Computed properties of MgGeO3 (R32)

The starting structure is that of Ga2O3 (R-3c), with Ga replaced by equal parts of Mg and Ge in one ordered arrangement.

VASP relaxed the cell in PBEsol, with PBE PAW potentials (O, Mg, Ge_d), a 520 eV cutoff, Gaussian smearing of 0.02 eV. That geometry also served for G0W0@PBE (VASP) and r2SCAN (GPAW). A copy was also relaxed with the machine-learned potential SevenNet-0.

Computing times, on virtual CPUs of a shared server
Method | k-points | One run
PBEsol (VASP) | 6×6×6 | not given
r2SCAN (GPAW) | 6×6×6 | 11 min on 4 CPUs
HSE06 (VASP) | 3×3×3 | not given
G0W0@PBE (VASP) | 3×3×3 | not given
SevenNet-0 | n/a | under 1 s on 1 CPU
One run is the wall time to compute the 10-atom cell from scratch, at fixed geometry with those k-points, plus any analysis of its bands, orbitals and charges, which differs between methods.

The G0W0@PBE gap is rough, as its k-mesh is coarse.

The crystal is trigonal (R32). Its primitive cell in POSCAR format:
MgGeO3
1.0
2.5061 1.4469 4.4547
-2.5061 1.4469 4.4547
0 -2.8938 4.4547
O Mg Ge
6 2 2
Direct
0 0.672 0.328
0.672 0.328 0
0.328 0 0.672
0.5 0.7832 0.2168
0.2168 0.5 0.7832
0.7832 0.2168 0.5
0.1069 0.1069 0.1069
0.8931 0.8931 0.8931
0.4 0.4 0.4
0.6 0.6 0.6

Mg has 6 O at 1.98 to 2.18 Å; Ge has 6 O at 1.91 to 1.95 Å.

Band gap (eV): PBEsol gives 2.98, G0W0@PBE gives 5.26, r2SCAN gives 3.67
Formation energy (eV/atom): PBEsol gives −2.211, SevenNet-0 gives −2.102
Volume per atom (Å³): PBEsol gives 9.69, SevenNet-0 gives 9.97
Mean static permittivity: PBEsol gives 11.4
Bulk modulus (GPa): SevenNet-0 gives 167
Mean electronic permittivity: PBEsol gives 3.81

In PBEsol the gap is indirect; the valence edge is mainly O p; the conduction edge is mainly Ge s and O s.

A sample of this composition has been made, with a cell that fits Pbca (Hunt et al., 2020).

At 0 K, PBEsol finds no imaginary vibration at the zone centre.